Computed properties of SrYAgS3 (Cmcm)

SrYAgS3 was modelled from SrYCuS3 (Cmcm) by replacing Cu by Ag.

We optimised the atoms and lattice with plane-wave r2SCAN in our DFT code, keeping the symmetry. We then ran the hybrid HSE06 (Quantum ESPRESSO) on the result. For comparison we relaxed it with PBEsol (our DFT code) and the machine-learned potential PET-OMat-S.

Computing times, on virtual CPUs of a shared AMD EPYC server
Method | k-points | One run
r2SCAN (our DFT code) | 7×7×3 | 80 s on 1 CPU
PBEsol (our DFT code) | 7×7×3 | 53 s on 1 CPU
HLE17 (VASP) | 7×7×3 | not given
HSE06 (Quantum ESPRESSO) | 4×4×2 | not given
PET-OMat-S | n/a | under 1 s on 1 CPU
One run is the wall time to compute the 12-atom cell from scratch, at fixed geometry with those k-points, plus any analysis of its bands, orbitals and charges, which differs between methods.

The formation energy's elemental references include the S8 molecule.

data_SrYAgS3
_symmetry_space_group_name_H-M 'Cmcm'
_symmetry_Int_Tables_number 63
_cell_length_a 4.043
_cell_length_b 13.287
_cell_length_c 10.313
_cell_angle_alpha 90
_cell_angle_beta 90
_cell_angle_gamma 90
loop_
_atom_site_label
_atom_site_fract_x
_atom_site_fract_y
_atom_site_fract_z
S1 0 0.0874 0.25
S2 0 0.3619 0.0561
Ag1 0 0.473 0.25
Sr1 0 0.2492 0.75
Y1 0 0 0

At 0 K, r2SCAN finds no imaginary vibration at the zone centre, though PBEsol finds almost no stiffness against one strain.

Property | r2SCAN | HSE06 | PBEsol | PET-OMat-S
Band gap (eV) | 2.12 | 2.68 | 1.60 | n/a
Formation energy (eV/atom) | −1.878 | n/a | −1.677 | −1.616
Volume per atom (Å³) | 23.08 | n/a | 22.09 | 23.26
Mean static permittivity | 17.6 | n/a | 17.9 | n/a
Harmonic-mean electron mass (m_e) | 0.738 | n/a | 0.755 | n/a
Harmonic-mean hole mass (m_e) | 0.65 | n/a | 0.52 | n/a
Long-wavelength refractive index | 2.41 | n/a | 2.60 | n/a

In r2SCAN the gap is indirect; the valence edge is mainly S p; the conduction edge is mainly Y d.